Tetragonal FeCoO2 from first principles

The starting structure is that of FeO (R-3m), with 1/2 of the Fe replaced by Co in one ordered arrangement.

The geometry is from PBEsol (VASP, 520 eV cutoff) under symmetry constraints. Values from the machine-learned potential MACE-MPA-0 follow a separate relaxation.

Computing times, on virtual CPUs of a shared server
Method | k-points | One run
PBEsol (VASP) | 13×13×9 | 3.3 min on 1 CPU
MACE-MPA-0 | n/a | under 1 s on 1 CPU
One run is the wall time to compute the 4-atom cell from scratch, at fixed geometry with those k-points, plus any analysis of its bands, orbitals and charges, which differs between methods.

The density of states is a broadened average over interpolated bands, and can be 20% or more from the value at the Fermi level itself. PBEsol often misses the gap of magnetic compounds like this one. The Fermi velocity is from interpolated bands, which at times puts it 10 to 20% too low. Bulk FeCoO2 was computed with parallel spins. At its relaxed geometry under PBEsol, the lower of two antiparallel starts ends about 100 meV per magnetic atom lower, so the moment, gap and stability given are not the ground state's.

The crystal is tetragonal (P4/mmm). Its primitive cell in extended XYZ format, in Å:
4
Lattice="2.9895 0 0.0223 0 2.9896 0 -0.0312 0 4.188" pbc="T T T"
O -0.016 0 2.094
O 1.495 1.495 0.011
Fe 1.479 1.495 2.105
Co 0 0 0

Formation energy (eV/atom): PBEsol gives −0.753
Spin moment per atom (μB): PBEsol gives 1.73
Volume per atom (Å³): PBEsol gives 9.36, MACE-MPA-0 gives 10.59
Bulk modulus (GPa): PBEsol gives 198, MACE-MPA-0 gives 178
Density of states at E_F (states/eV per atom): PBEsol gives 0.91
Shear modulus (GPa): PBEsol gives 16, MACE-MPA-0 gives 68
Highest phonon at Γ (cm⁻¹): PBEsol gives 433, MACE-MPA-0 gives 392
Mean Fermi velocity (10⁵ m/s): PBEsol gives 1.4

It has no band gap in PBEsol, and the states at the Fermi level are mainly Co d and Fe d.

At 0 K, PBEsol finds it unstable in this magnetic order.